Tetragonal Fe4Pd5 from first principles

The starting structure is a calculated one from the Alexandria database (agm003292407).

The DFT code relaxed the cell in PBEsol, with the DFT code's soft PAW datasets, plane waves to 420 eV, Gaussian smearing of 0.1 eV. That geometry also served for the hybrid HSE06. A copy was also relaxed with the machine-learned potential PET-OMat-S.

Computing times, on virtual CPUs of a shared AMD EPYC server
Method | k-points | One run
PBEsol | 9×9×9 | 88 s on 1 CPU
r2SCAN | 9×9×9 | 80 s on 1 CPU
HSE06 | 9×9×9 | 1.7 min on 16 CPUs
HSE12 | 9×9×9 | 2 min on 16 CPUs
PET-OMat-S | n/a | under 1 s on 1 CPU
PBEsol+DMFT (w2dynamics) | 10×10×10 | not given
One run is the wall time to compute the 9-atom cell from scratch, at fixed geometry with those k-points, plus any analysis of its bands, orbitals and charges, which differs between methods. DMFT's k-points and times are for primitive cells, which can have fewer atoms, and one run covers its bands and all the iterations of its loop.

HSE06 tends to make a metal's bands too wide and its moments too large, so a GGA is often nearer to measurement. The density of states is a broadened average over interpolated bands, and can be 20% or more from the value at the Fermi level itself. Bulk Fe4Pd5 was computed with parallel spins. At its relaxed geometry under PBEsol, the lower of two antiparallel starts ends about 20 meV per magnetic atom higher, and no other order was tried.

The crystal is tetragonal (I4/mmm). Its primitive cell in JSON:
{"lattice_angstrom": [[-3.9841, 3.9841, 1.8975], [3.9841, -3.9841, 1.8975], [3.9841, 3.9841, -1.8975]], "species": ["Fe", "Fe", "Fe", "Fe", "Pd", "Pd", "Pd", "Pd", "Pd"], "fractional": [[0.0, 0.3414, 0.3414], [0.0, 0.6586, 0.6586], [0.3414, 0.0, 0.3414], [0.6586, 0.0, 0.6586], [0.0, 0.0, 0.0], [0.3306, 0.3306, 0.6613], [0.6694, 0.6694, 0.3387], [0.3306, 0.6694, 0.0], [0.6694, 0.3306, 0.0]]}

Property | PBEsol | HSE06 | PET-OMat-S
Formation energy (eV/atom) | −0.014 | n/a | −0.060
Spin moment per atom (μB) | 1.45 | 1.67 | n/a
Volume per atom (Å³) | 13.39 | n/a | 14.04
Density of states at E_F (states/eV per atom) | 1.03 | 0.42 | n/a

It has no band gap in PBEsol, and the states at the Fermi level are mainly Fe d and Pd d. It has none in HSE06 or HSE12 either. Dynamical mean-field theory (PBEsol+DMFT in w2dynamics; U = 6.6 eV and J = 0.82 eV on Fe d; U = 5.1 eV and J = 0.7 eV on Pd d) describes the paramagnet at 600 K. Such results depend on U and J. The paramagnet is a metal whose carriers scatter strongly off the large moments of Fe, so no mass enhancement is given. It has unscreened d moments of up to 2.7 μB.

At 0 K, PBEsol finds it unstable against strain.